Crystal record: Zn3VN3 (P63/mmc)

This crystal was derived from Ca3VN3 (Cmcm) by replacing Ca by Zn.

Structure relaxed by PBEsol in the program Quantum ESPRESSO. Relaxed separately: the machine-learned potential PET-OMAD-S.

Computing times, on virtual CPUs of a shared server
Method | k-points | One run
PBEsol (Quantum ESPRESSO) | 5×5×7 | 1.9 min on 8 CPUs
PET-OMAD-S | n/a | under 1 s on 1 CPU
One run is the wall time to compute the 14-atom cell from scratch, at fixed geometry with those k-points, plus any analysis of its bands, orbitals and charges, which differs between methods.

An atom moved by 0.8 Å as the cell relaxed, so its bonds may not be those that it was built with. The cell's proportions changed by 42% as it relaxed. A machine-learned potential finds that this structure, once disturbed, distorts and gains at least 13 meV per atom.

The crystal is hexagonal (P63/mmc). Its primitive cell in extended XYZ format, in Å:
14
Lattice="3.2574 -5.6421 0 3.2574 5.6421 0 0 0 4.4805" pbc="T T T"
N 4.79 -0.996 1.12
N 1.724 0.996 3.36
N 3.257 -3.651 1.12
N 3.257 3.651 3.36
N 1.724 -0.996 1.12
N 4.79 0.996 3.36
Zn 4.742 1.024 1.12
Zn 1.773 -1.024 3.36
Zn 3.257 -3.595 3.36
Zn 3.257 3.595 1.12
Zn 4.742 -1.024 3.36
Zn 1.773 1.024 1.12
V 3.257 1.881 3.36
V 3.257 -1.881 1.12

V has 3 N at 1.77 Å; Zn has 4 N at 2.02 to 2.24 Å.

At 0 K, PET-OMAD-S finds no imaginary vibration in a supercell of 28 atoms.

Property | PBEsol | PET-OMAD-S
Band gap (eV) | 0.46 | n/a
Formation energy (eV/atom) | −0.255 | −0.240
Volume per atom (Å³) | 11.76 | 11.89
Bulk modulus (GPa) | n/a | 120
Harmonic-mean electron mass (m_e) | 0.145 | n/a
Harmonic-mean hole mass (m_e) | 0.15 | n/a

In PBEsol the gap is direct; the valence edge is mainly V d; the conduction edge is mainly Zn p and N p. Local-orbital WC in the program SIESTA disagrees on the formation energy, giving −0.493 eV/atom.